Relaxed structures: BaNb2O6

In BaNb2O6, a fraction x of the Nb atoms was replaced by Sb. Every composition used one cell of 9 atoms with 2 of these sites, and the atoms and the lattice relaxed.

BaNb2O6 (C2/m), relaxed in LDA (VASP):
{"group": "C2/m", "cell": {"a": 9.772, "b": 3.871, "c": 7.709, "beta": 112.24}, "sites": [["Ba", "2a", 0, 0, 0], ["Nb", "4i", 0.1744, 0, 0.6135], ["O", "4i", 0.0057, 0, 0.6657], ["O", "4i", 0.1872, 0.5, 0.1505], ["O", "4i", 0.198, 0.5, 0.5632]]}

BaNb2O6 (C2/m), relaxed in mBEEF (VASP):
{"group": "C2/m", "cell": {"a": 10.001, "b": 3.887, "c": 7.882, "beta": 111.88}, "sites": [["Ba", "2a", 0, 0, 0], ["Nb", "4i", 0.1753, 0, 0.6165], ["O", "4i", 0.0129, 0, 0.6678], ["O", "4i", 0.1894, 0.5, 0.1566], ["O", "4i", 0.1984, 0.5, 0.5634]]}

BaNb2O6 (C2/m), relaxed in r2SCAN+D3(BJ) (our DFT code):
{"group": "C2/m", "cell": {"a": 9.847, "b": 3.901, "c": 7.816, "beta": 111.57}, "sites": [["Ba", "2a", 0, 0, 0], ["Nb", "4i", 0.1745, 0, 0.615], ["O", "4i", 0.0065, 0, 0.6654], ["O", "4i", 0.1907, 0.5, 0.1531], ["O", "4i", 0.1975, 0.5, 0.5633]]}

BaNb2O6 (C2/m), relaxed in HISS (our DFT code):
{"group": "C2/m", "cell": {"a": 9.914, "b": 3.892, "c": 7.821, "beta": 112.46}, "sites": [["Ba", "2a", 0, 0, 0], ["Nb", "4i", 0.174, 0, 0.6113], ["O", "4i", 0.0103, 0, 0.6649], ["O", "4i", 0.1891, 0.5, 0.1596], ["O", "4i", 0.1985, 0.5, 0.5617]]}

BaNbSbO6 (Cm), relaxed in PBEsol (our DFT code):
{"group": "Cm", "cell": {"a": 10.1, "b": 3.954, "c": 7.857, "beta": 115.17}, "sites": [["Ba", "2a", 0.497, 0.5, 0.9949], ["Nb", "2a", 0.3243, 0.5, 0.3976], ["O", "2a", 0.0067, 0, 0.6687], ["O", "2a", 0.1963, 0.5, 0.1537], ["O", "2a", 0.1976, 0.5, 0.5544], ["O", "2a", 0.2916, 0, 0.4398], ["O", "2a", 0.3237, 0, 0.8452], ["O", "2a", 0.4934, 0.5, 0.3438], ["Sb", "2a", 0.1694, 0, 0.602]]}

BaNbSbO6 (Cm), relaxed in LDA (VASP):
{"group": "Cm", "cell": {"a": 10.005, "b": 3.917, "c": 7.762, "beta": 114.88}, "sites": [["Ba", "2a", 0.4983, 0.5, 0.9977], ["Nb", "2a", 0.3241, 0.5, 0.3959], ["O", "2a", 0.0039, 0, 0.6681], ["O", "2a", 0.1969, 0.5, 0.5541], ["O", "2a", 0.1971, 0.5, 0.1494], ["O", "2a", 0.2908, 0, 0.4384], ["O", "2a", 0.3242, 0, 0.8489], ["O", "2a", 0.4951, 0.5, 0.3438], ["Sb", "2a", 0.1696, 0, 0.6037]]}

BaNbSbO6 (Cm), relaxed in mBEEF (VASP):
{"group": "Cm", "cell": {"a": 10.11, "b": 3.945, "c": 7.912, "beta": 114.31}, "sites": [["Ba", "2a", 0.4923, 0.5, 0.9895], ["Nb", "2a", 0.3259, 0.5, 0.398], ["O", "2a", 0.0078, 0, 0.6675], ["O", "2a", 0.1964, 0.5, 0.5541], ["O", "2a", 0.2015, 0.5, 0.1608], ["O", "2a", 0.2924, 0, 0.4433], ["O", "2a", 0.3197, 0, 0.8396], ["O", "2a", 0.4951, 0.5, 0.3472], ["Sb", "2a", 0.1688, 0, 0.6]]}

BaNbSbO6 (Cm), relaxed in r2SCAN+D3(BJ) (our DFT code):
{"group": "Cm", "cell": {"a": 10.016, "b": 3.94, "c": 7.841, "beta": 113.95}, "sites": [["Ba", "2a", 0.4949, 0.5, 0.9943], ["Nb", "2a", 0.3254, 0.5, 0.3961], ["O", "2a", 0.0046, 0, 0.667], ["O", "2a", 0.1953, 0.5, 0.5547], ["O", "2a", 0.2007, 0.5, 0.1548], ["O", "2a", 0.2933, 0, 0.4416], ["O", "2a", 0.3189, 0, 0.843], ["O", "2a", 0.4977, 0.5, 0.3461], ["Sb", "2a", 0.1692, 0, 0.6024]]}

BaNbSbO6 (Cm), relaxed in HISS (our DFT code):
{"group": "Cm", "cell": {"a": 10.024, "b": 3.919, "c": 7.858, "beta": 114.32}, "sites": [["Ba", "2a", 0.4942, 0.5, 0.9921], ["Nb", "2a", 0.3262, 0.5, 0.3992], ["O", "2a", 0.0074, 0, 0.6655], ["O", "2a", 0.1953, 0.5, 0.554], ["O", "2a", 0.1997, 0.5, 0.1623], ["O", "2a", 0.2933, 0, 0.444], ["O", "2a", 0.3189, 0, 0.8365], ["O", "2a", 0.4962, 0.5, 0.3475], ["Sb", "2a", 0.1687, 0, 0.5989]]}

BaNbSbO6 (Cm), relaxed in HSE06 (VASP):
{"group": "Cm", "cell": {"a": 10.082, "b": 3.941, "c": 7.89, "beta": 114.53}, "sites": [["Ba", "2a", 0.4946, 0.5, 0.9916], ["Nb", "2a", 0.3258, 0.5, 0.3987], ["O", "2a", 0.0069, 0, 0.6664], ["O", "2a", 0.1964, 0.5, 0.5538], ["O", "2a", 0.199, 0.5, 0.1607], ["O", "2a", 0.2928, 0, 0.4428], ["O", "2a", 0.3206, 0, 0.84], ["O", "2a", 0.4948, 0.5, 0.3462], ["Sb", "2a", 0.169, 0, 0.5997]]}

BaSb2O6 (C2/m), relaxed in PBEsol (our DFT code):
{"group": "C2/m", "cell": {"a": 10.08, "b": 4.054, "c": 7.963, "beta": 116.67}, "sites": [["Ba", "2a", 0, 0, 0], ["O", "4i", 0.005, 0, 0.6616], ["O", "4i", 0.1796, 0.5, 0.1597], ["O", "4i", 0.2003, 0.5, 0.553], ["Sb", "4i", 0.1713, 0, 0.592]]}

BaSb2O6 (C2/m), relaxed in LDA (VASP):
{"group": "C2/m", "cell": {"a": 9.975, "b": 4.009, "c": 7.868, "beta": 116.03}, "sites": [["Ba", "2a", 0, 0, 0], ["O", "4i", 0.0025, 0, 0.6615], ["O", "4i", 0.1798, 0.5, 0.1563], ["O", "4i", 0.1994, 0.5, 0.553], ["Sb", "4i", 0.1715, 0, 0.5941]]}

BaSb2O6 (C2/m), relaxed in r2SCAN+D3(BJ) (our DFT code):
{"group": "C2/m", "cell": {"a": 9.962, "b": 4.018, "c": 7.93, "beta": 115.27}, "sites": [["Ba", "2a", 0, 0, 0], ["O", "4i", 0.0008, 0, 0.6584], ["O", "4i", 0.1853, 0.5, 0.1618], ["O", "4i", 0.1975, 0.5, 0.5513], ["Sb", "4i", 0.1705, 0, 0.5928]]}

BaSb2O6 (C2/m), relaxed in HISS (our DFT code):
{"group": "C2/m", "cell": {"a": 9.943, "b": 3.98, "c": 7.948, "beta": 115.44}, "sites": [["Ba", "2a", 0, 0, 0], ["O", "4i", 0.002, 0, 0.6558], ["O", "4i", 0.1853, 0.5, 0.1681], ["O", "4i", 0.1976, 0.5, 0.5497], ["Sb", "4i", 0.1699, 0, 0.5901]]}

BaSb2O6 (C2/m), relaxed in HSE06 (VASP):
{"group": "C2/m", "cell": {"a": 10.034, "b": 4.02, "c": 7.992, "beta": 115.91}, "sites": [["Ba", "2a", 0, 0, 0], ["O", "4i", 0.0032, 0, 0.658], ["O", "4i", 0.1832, 0.5, 0.1647], ["O", "4i", 0.1986, 0.5, 0.5505], ["Sb", "4i", 0.1704, 0, 0.5905]]}
